Crystal record: Ti5TaRu6 (Cmmm)

This crystal was derived from Ti5TaCo6 (Cmmm) by replacing Co by Ru.

Method
Structure relaxed by r2SCAN in the program VASP. Also run on that structure: BEEF-vdW (VASP). Relaxed separately: PBEsol (VASP) and the machine-learned potential PET-OMat-S.

Computing times, on virtual CPUs of a shared Intel Xeon server
Method | k-points | One run
r2SCAN (VASP) | 8×8×5 | 5 min on 16 CPUs
PBEsol (VASP) | 8×8×5 | 2.2 min on 6 CPUs
BEEF-vdW (VASP) | 8×8×5 | 3.3 min on 6 CPUs
PET-OMat-S | n/a | under 1 s on 1 CPU
One run is the wall time to compute the 12-atom cell from scratch, at fixed geometry with those k-points, plus any analysis of its bands, orbitals and charges, which differs between methods.

BEEF-vdW is a GGA with nonlocal correlation for dispersion forces, fitted with surface chemistry in mind. The density of states is a broadened average over interpolated bands, and can be 20% or more from the value at the Fermi level itself.

Structure
The crystal is orthorhombic (Cmmm). Its primitive cell in JSON:
{"lattice_angstrom": [[2.184, -6.545, 0.0], [2.184, 6.545, 0.0], [0.0, 0.0, 6.164]], "species": ["Ti", "Ti", "Ti", "Ti", "Ti", "Ru", "Ru", "Ru", "Ru", "Ru", "Ru", "Ta"], "fractional": [[0.0, 0.0, 0.0], [0.667, 0.333, 0.0], [0.333, 0.667, 0.0], [0.6682, 0.3318, 0.5], [0.3318, 0.6682, 0.5], [0.5, 0.5, 0.2482], [0.5, 0.5, 0.7518], [0.8329, 0.1671, 0.2488], [0.1671, 0.8329, 0.7512], [0.1671, 0.8329, 0.2488], [0.8329, 0.1671, 0.7512], [0.0, 0.0, 0.5]]}

Properties
Property | r2SCAN | PBEsol | PET-OMat-S | BEEF-vdW
Formation energy (eV/atom) | −0.784 | −0.692 | −0.686 | n/a
Volume per atom (Å³) | 14.69 | 14.35 | 14.87 | n/a
Bulk modulus (GPa) | n/a | n/a | 211 | n/a
Density of states within 0.4 eV of E_F (states/eV per atom) | 0.41 | 0.48 | n/a | 0.53

It has no band gap in r2SCAN, and the states at the Fermi level are mainly Ti d and Ru d.

Stability
At 0 K, PET-OMat-S finds no imaginary vibration at the zone centre.